Relaxed structures: ThSb

The outermost plane of Sb on both faces of a (001) film of ThSb was replaced by As, Sn or Bi. The film has 8 atoms in its cell. They relaxed, at the in-plane lattice that an earlier step gave it.

A (001) film of ThSb, about 13 Å thick, relaxed in PBEsol:
8
Lattice="4.4507 0 0 0 4.4507 0 0 0 22.4416" pbc="T T F"
Sb 2.225 2.225 6.237
Th 0 0 6.742
Th 2.225 2.225 9.476
Sb 0 0 9.812
Sb 2.225 2.225 12.63
Th 0 0 12.966
Th 2.225 2.225 15.699
Sb 0 0 16.205

A (001) film of ThSb, about 13 Å thick, relaxed in r2SCAN+rVV10:
8
Lattice="4.4507 0 0 0 4.4507 0 0 0 22.4416" pbc="T T F"
Sb 2.225 2.225 6.136
Th 0 0 6.695
Th 2.225 2.225 9.413
Sb 0 0 9.816
Sb 2.225 2.225 12.625
Th 0 0 13.029
Th 2.225 2.225 15.747
Sb 0 0 16.306

A (001) film of ThSb, about 13 Å thick, with As for the outermost Sb, relaxed in PBEsol:
8
Lattice="4.4507 0 0 0 4.4507 0 0 0 22.9546" pbc="T T F"
As 2.225 2.225 6.743
Th 0 0 7.016
Th 2.225 2.225 9.738
Sb 0 0 10.056
Sb 2.225 2.225 12.899
Th 0 0 13.216
Th 2.225 2.225 15.938
As 0 0 16.212

A (001) film of ThSb, about 13 Å thick, with As for the outermost Sb, relaxed in r2SCAN+rVV10:
8
Lattice="4.4507 0 0 0 4.4507 0 0 0 22.9546" pbc="T T F"
As 2.225 2.225 6.674
Th 0 0 6.967
Th 2.225 2.225 9.701
Sb 0 0 10.045
Sb 2.225 2.225 12.91
Th 0 0 13.253
Th 2.225 2.225 15.988
As 0 0 16.281

A (001) film of ThSb, about 13 Å thick, with Sn for the outermost Sb, relaxed in PBEsol:
8
Lattice="4.4507 0 0 0 4.4507 0 0 0 22.9546" pbc="T T F"
Sn 2.225 2.225 6.568
Th 0 0 6.941
Th 2.225 2.225 9.788
Sb 0 0 10.022
Sb 2.225 2.225 12.933
Th 0 0 13.166
Th 2.225 2.225 16.014
Sn 0 0 16.386

A (001) film of ThSb, about 13 Å thick, with Sn for the outermost Sb, relaxed in r2SCAN+rVV10:
8
Lattice="4.4507 0 0 0 4.4507 0 0 0 22.9546" pbc="T T F"
Sn 2.225 2.225 6.53
Th 0 0 6.863
Th 2.225 2.225 9.786
Sb 0 0 9.982
Sb 2.225 2.225 12.972
Th 0 0 13.169
Th 2.225 2.225 16.092
Sn 0 0 16.425

A (001) film of ThSb, about 13 Å thick, with Bi for the outermost Sb, relaxed in PBEsol:
8
Lattice="4.4507 0 0 0 4.4507 0 0 0 22.9546" pbc="T T F"
Bi 2.225 2.225 6.335
Th 0 0 7.031
Th 2.225 2.225 9.681
Sb 0 0 10.113
Sb 2.225 2.225 12.842
Th 0 0 13.273
Th 2.225 2.225 15.923
Bi 0 0 16.619

A (001) film of ThSb, about 13 Å thick, with Bi for the outermost Sb, relaxed in r2SCAN+rVV10:
8
Lattice="4.4507 0 0 0 4.4507 0 0 0 22.9546" pbc="T T F"
Bi 2.225 2.225 6.24
Th 0 0 6.984
Th 2.225 2.225 9.626
Sb 0 0 10.108
Sb 2.225 2.225 12.846
Th 0 0 13.328
Th 2.225 2.225 15.971
Bi 0 0 16.715
